Computed properties of Mn4AlC2As (P-6m2)

The starting structure is a calculated one from the Open Quantum Materials Database.

How was it computed?
r2SCAN: meta-GGA DFT (our DFT code), gave the structure
HSE06: hybrid DFT (our DFT code), relaxed for itself
PBEsol: plane-wave DFT (our DFT code), relaxed for itself
PBEsol+SOC: plane-wave DFT (VASP), at the r2SCAN geometry

Computing times, on virtual CPUs of a shared AMD EPYC server
Method | k-points | One run
r2SCAN (our DFT code) | 15×15×3 | 1.8 min on 1 CPU
r2SCAN (GPAW) | 15×15×3 | not given
PBEsol (our DFT code) | 15×15×3 | 86 s on 1 CPU
PBEsol+SOC (VASP) | 15×15×3 | not given
r2SCAN+rVV10 (our DFT code) | 15×15×3 | 84 s on 1 CPU
HSE03 (our DFT code) | 12×12×3 | 88 s on 12 CPUs
HSE06 (our DFT code) | 12×12×3 | 94 s on 12 CPUs
RPA@PBEsol (VASP) | n/a | not given
One run is the wall time to compute the 8-atom cell from scratch, at fixed geometry with those k-points, plus any analysis of its bands, orbitals and charges, which differs between methods. The RPA's time for a cell covers about twenty starts of its program, on the primitive cell and several k-meshes, which count as one run.

r2SCAN tends to overstate a metal's moments. The formation energy's elemental references include diamond-cubic C and antiferromagnetic fcc Mn. HSE06 tends to make a metal's bands too wide and its moments too large, so a GGA is often nearer to measurement. The density of states is a broadened average over interpolated bands, and can be 20% or more from the value at the Fermi level itself. The spins were started parallel.

Where are the atoms?
The crystal is hexagonal (P-6m2). Its primitive cell in extended XYZ format, in Å:
8
Lattice="2.9621 0 0 -1.4811 2.5653 0 0 0 11.975" pbc="T T T"
C 1.481 0.855 3.077
C 1.481 0.855 8.898
Al 0 0 0
Mn 0 0 4.144
Mn 0 0 7.831
Mn 0 1.71 2.069
Mn 0 1.71 9.906
As 0 1.71 5.988

What does the calculation predict?
Formation energy (eV/atom): r2SCAN gives −0.135, PBEsol gives −0.170
Spin moment per atom (μB): r2SCAN gives 1.13, HSE06 gives 1.53, PBEsol gives 0.79, PBEsol+SOC gives 0.87
Volume per atom (Å³): r2SCAN gives 11.37, PBEsol gives 10.71
Density of states at E_F (states/eV per atom): r2SCAN gives 0.43, HSE06 gives 0.34, PBEsol gives 0.57, PBEsol+SOC gives 0.67

It has no band gap in r2SCAN, and the states at the Fermi level are mainly Mn d. It has none in HSE03 or HSE06 either. GAM in the program VASP disagrees on the formation energy, giving 0.219 eV/atom.

What is known of its stability?
At 0 K, HSE06 finds no imaginary vibration at the zone centre. The RPA's numerical error is about 5 meV per atom in a crystal with a clear gap and 15 in one without (40 in a magnetic metal), or at times three times that, so it doesn't resolve smaller differences. Its formation energies count from magnetic elements whose own energies can be 0.1 to 0.2 eV per atom off. Per Mn atom, the RPA's numerical error is 2 times as large. In RPA@PBEsol (VASP), at the r2SCAN geometry and so with some strain energy, this crystal's formation energy from the elements is −0.112 eV/atom, and a state without spin lies 166 meV per Mn atom higher.